Relaxed structures: HfZr3O8

Biaxial strain was applied to HfZr3O8 in the (100) plane. Positive strain is tensile. Indices refer to the conventional cell of the ordered crystal (Pmm2). On the tetragonal axes of the simpler crystal in which Zr and Hf aren't told apart, (100) is of the type {100}. The atoms and the rest of the lattice relaxed, so that the only stress is the imposed one.

HfZr3O8 (Pmm2), +0.8% biaxial strain in the (100) plane, relaxed in r2SCAN (VASP):
{"group": "Pmm2", "cell": {"a": 3.571, "b": 7.241, "c": 5.254}, "sites": [["Hf", "1a", 0, 0, 0.0003], ["O", "1c", 0.5, 0, 0.3039], ["O", "1c", 0.5, 0, 0.8085], ["O", "1d", 0.5, 0.5, 0.3047], ["O", "1d", 0.5, 0.5, 0.8033], ["O", "2g", 0, 0.2472, 0.6966], ["O", "2g", 0, 0.248, 0.1931], ["Zr", "1b", 0, 0.5, 0.002], ["Zr", "2h", 0.5, 0.249, 0.4989]]}

HfZr3O8 (Pmm2), +0.8% biaxial strain in the (100) plane, relaxed in PBEsol (VASP):
{"group": "Pmm2", "cell": {"a": 3.557, "b": 7.211, "c": 5.207}, "sites": [["Hf", "1a", 0, 0, 0], ["O", "1c", 0.5, 0, 0.2989], ["O", "1c", 0.5, 0, 0.8026], ["O", "1d", 0.5, 0.5, 0.3011], ["O", "1d", 0.5, 0.5, 0.7993], ["O", "2g", 0, 0.2473, 0.7012], ["O", "2g", 0, 0.2484, 0.1978], ["Zr", "1b", 0, 0.5, 0.002], ["Zr", "2h", 0.5, 0.249, 0.499]]}

HfZr3O8 (Pmm2), +1.6% biaxial strain in the (100) plane, relaxed in r2SCAN (VASP):
{"group": "Pmm2", "cell": {"a": 3.55, "b": 7.299, "c": 5.295}, "sites": [["Hf", "1a", 0, 0, 0.0021], ["O", "1c", 0.5, 0, 0.3071], ["O", "1c", 0.5, 0, 0.8111], ["O", "1d", 0.5, 0.5, 0.3076], ["O", "1d", 0.5, 0.5, 0.8056], ["O", "2g", 0, 0.2474, 0.694], ["O", "2g", 0, 0.248, 0.19], ["Zr", "1b", 0, 0.5, 0.0032], ["Zr", "2h", 0.5, 0.2491, 0.4976]]}

HfZr3O8 (Pmm2), +1.6% biaxial strain in the (100) plane, relaxed in PBEsol (VASP):
{"group": "Pmm2", "cell": {"a": 3.535, "b": 7.269, "c": 5.248}, "sites": [["Hf", "1a", 0, 0, 0.0016], ["O", "1c", 0.5, 0, 0.3022], ["O", "1c", 0.5, 0, 0.805], ["O", "1d", 0.5, 0.5, 0.3043], ["O", "1d", 0.5, 0.5, 0.8016], ["O", "2g", 0, 0.2475, 0.6988], ["O", "2g", 0, 0.2483, 0.1944], ["Zr", "1b", 0, 0.5, 0.0032], ["Zr", "2h", 0.5, 0.249, 0.4979]]}

HfZr3O8 (Pmm2), +2.4% biaxial strain in the (100) plane, relaxed in r2SCAN (VASP):
{"group": "Pmm2", "cell": {"a": 3.529, "b": 7.356, "c": 5.337}, "sites": [["Hf", "1a", 0, 0, 0.0042], ["O", "1c", 0.5, 0, 0.3098], ["O", "1c", 0.5, 0, 0.8139], ["O", "1d", 0.5, 0.5, 0.3103], ["O", "1d", 0.5, 0.5, 0.8083], ["O", "2g", 0, 0.2477, 0.6913], ["O", "2g", 0, 0.248, 0.1872], ["Zr", "1b", 0, 0.5, 0.0046], ["Zr", "2h", 0.5, 0.2491, 0.496]]}

HfZr3O8 (Pmm2), +2.4% biaxial strain in the (100) plane, relaxed in PBEsol (VASP):
{"group": "Pmm2", "cell": {"a": 3.514, "b": 7.326, "c": 5.29}, "sites": [["Hf", "1a", 0, 0, 0.0034], ["O", "1c", 0.5, 0, 0.3052], ["O", "1c", 0.5, 0, 0.8076], ["O", "1d", 0.5, 0.5, 0.3073], ["O", "1d", 0.5, 0.5, 0.8042], ["O", "2g", 0, 0.2478, 0.6961], ["O", "2g", 0, 0.2483, 0.1914], ["Zr", "1b", 0, 0.5, 0.0045], ["Zr", "2h", 0.5, 0.2491, 0.4965]]}

HfZr3O8 (Pmm2), +2.4% biaxial strain in the (100) plane, other dimensions held, relaxed in r2SCAN (VASP):
{"group": "Pmm2", "cell": {"a": 3.593, "b": 7.356, "c": 5.337}, "sites": [["Hf", "1a", 0, 0, 0.0017], ["O", "1c", 0.5, 0, 0.3116], ["O", "1c", 0.5, 0, 0.8165], ["O", "1d", 0.5, 0.5, 0.3123], ["O", "1d", 0.5, 0.5, 0.8116], ["O", "2g", 0, 0.2472, 0.6884], ["O", "2g", 0, 0.2478, 0.1854], ["Zr", "1b", 0, 0.5, 0.0035], ["Zr", "2h", 0.5, 0.2489, 0.4976]]}

HfZr3O8 (Pmm2), +2.4% biaxial strain in the (100) plane, other dimensions held, relaxed in PBEsol (VASP):
{"group": "Pmm2", "cell": {"a": 3.578, "b": 7.326, "c": 5.29}, "sites": [["Hf", "1a", 0, 0, 0.0013], ["O", "1c", 0.5, 0, 0.3069], ["O", "1c", 0.5, 0, 0.8106], ["O", "1d", 0.5, 0.5, 0.3093], ["O", "1d", 0.5, 0.5, 0.8079], ["O", "2g", 0, 0.2473, 0.6928], ["O", "2g", 0, 0.2482, 0.1896], ["Zr", "1b", 0, 0.5, 0.0035], ["Zr", "2h", 0.5, 0.2489, 0.4978]]}
